Crystal record: CdAlCrS4 (Imma)

This crystal was derived from CdCr2S4 (Fd-3m) by replacing 50% of the Cr by Al in an ordered pattern.

PBE: plane-wave DFT, gave the structure
HSE06: hybrid DFT, at the PBE geometry
PET-OMat-S: machine-learned potential, relaxed for itself

Computing times, on virtual CPUs of a shared Intel Xeon (Granite Rapids) server
Method | k-points | One run
PBE | 4×4×4 | 3.5 min on 1 CPU
r2SCAN+rVV10 | 4×4×4 | 3 min on 2 CPUs
HSE06 | 3×3×3 | 3.8 min on 4 CPUs
PET-OMat-S | n/a | under 1 s on 1 CPU
One run is the wall time to compute the 14-atom cell from scratch, at fixed geometry with those k-points, plus any analysis of its bands, orbitals and charges, which differs between methods.

The HSE06 k-mesh misses a band edge, which was reached by a step of 0.26 eV along the PBE bands. The formation energy's elemental references include the S8 molecule. Bulk CdAlCrS4 was computed with parallel spins. At its relaxed geometry under PBE, the lower of two antiparallel starts ends within 15 meV per magnetic atom, so the true order is left open.

The crystal is orthorhombic, Imma (No. 74), with a = 7.278 Å, b = 7.332 Å, c = 10.344 Å. Its sites are S 8i (0.219, 1/4, 0.0154), 8h (0, 0.030, 0.2342); Cr 4a (0, 0, 0); Al 4c (1/4, 1/4, 1/4); Cd 4e (0, 1/4, 0.6265). Al has 6 S at 2.44 Å; Cr has 6 S at 2.43 Å; Cd has 4 S at 2.51 to 2.52 Å.

At 0 K, PBE finds no imaginary vibration at the zone centre. Its PBE energy of mixing from CdCr2S4 and CdAl2S4 in the Fd-3m structure is −3 meV/atom.

Property | Method and value
Band gap (eV) | PBE gives 1.07, HSE06 gives 2.22
Formation energy (eV/atom) | PBE gives −0.850, PET-OMat-S gives −0.839
Spin moment per atom (μB) | PBE gives 0.43, HSE06 gives 0.43
Volume per atom (Å³) | PBE gives 19.71, PET-OMat-S gives 19.72
Bulk modulus (GPa) | PBE gives 81, PET-OMat-S gives 80
Harmonic-mean electron mass (m_e) | PBE gives 0.406

In PBE the valence edge is mainly S p and Cr d; the conduction edge is mainly Cr d.